Relaxed structures: In3Ga2AlAs6

In In3Ga2AlAs6, a fraction x of the As atoms was replaced by N. Every composition used one cell of 24 atoms with 12 of these sites, and the atoms and the lattice relaxed.

In3Ga2AlAs6 (P3m1), relaxed in PBEsol:
{"group": "P3m1", "cell": {"a": 4.153, "c": 40.84}, "sites": [["Al", "1a", 0, 0, 0.168], ["Al", "1a", 0, 0, 0.4135], ["As", "1a", 0, 0, 0.2279], ["As", "1a", 0, 0, 0.4734], ["As", "1a", 0, 0, 0.7281], ["As", "1a", 0, 0, 0.9736], ["As", "1b", "1/3", "2/3", 0.0614], ["As", "1b", "1/3", "2/3", 0.3162], ["As", "1b", "1/3", "2/3", 0.5613], ["As", "1b", "1/3", "2/3", 0.8163], ["As", "1c", "2/3", "1/3", 0.1499], ["As", "1c", "2/3", "1/3", 0.3952], ["As", "1c", "2/3", "1/3", 0.6497], ["As", "1c", "2/3", "1/3", 0.8951], ["Ga", "1a", 0, 0, 0.6682], ["Ga", "1a", 0, 0, 0.9136], ["Ga", "1c", "2/3", "1/3", 0.3348], ["Ga", "1c", "2/3", "1/3", 0.8349], ["In", "1b", "1/3", "2/3", 0.2518], ["In", "1b", "1/3", "2/3", 0.4972], ["In", "1b", "1/3", "2/3", 0.7519], ["In", "1b", "1/3", "2/3", 0.9973], ["In", "1c", "2/3", "1/3", 0.0853], ["In", "1c", "2/3", "1/3", 0.5852]]}

In3Ga2AlN6 (P3m1), relaxed in PBEsol:
{"group": "P3m1", "cell": {"a": 3.333, "c": 33.015}, "sites": [["Al", "1a", 0, 0, 0.1701], ["Al", "1a", 0, 0, 0.4123], ["Ga", "1a", 0, 0, 0.6687], ["Ga", "1a", 0, 0, 0.9134], ["Ga", "1c", "2/3", "1/3", 0.3363], ["Ga", "1c", "2/3", "1/3", 0.8362], ["In", "1b", "1/3", "2/3", 0.2523], ["In", "1b", "1/3", "2/3", 0.4944], ["In", "1b", "1/3", "2/3", 0.7524], ["In", "1b", "1/3", "2/3", 0.997], ["In", "1c", "2/3", "1/3", 0.0876], ["In", "1c", "2/3", "1/3", 0.5848], ["N", "1a", 0, 0, 0.2265], ["N", "1a", 0, 0, 0.4687], ["N", "1a", 0, 0, 0.7268], ["N", "1a", 0, 0, 0.9715], ["N", "1b", "1/3", "2/3", 0.0617], ["N", "1b", "1/3", "2/3", 0.3178], ["N", "1b", "1/3", "2/3", 0.559], ["N", "1b", "1/3", "2/3", 0.818], ["N", "1c", "2/3", "1/3", 0.1537], ["N", "1c", "2/3", "1/3", 0.3954], ["N", "1c", "2/3", "1/3", 0.6505], ["N", "1c", "2/3", "1/3", 0.8951]]}
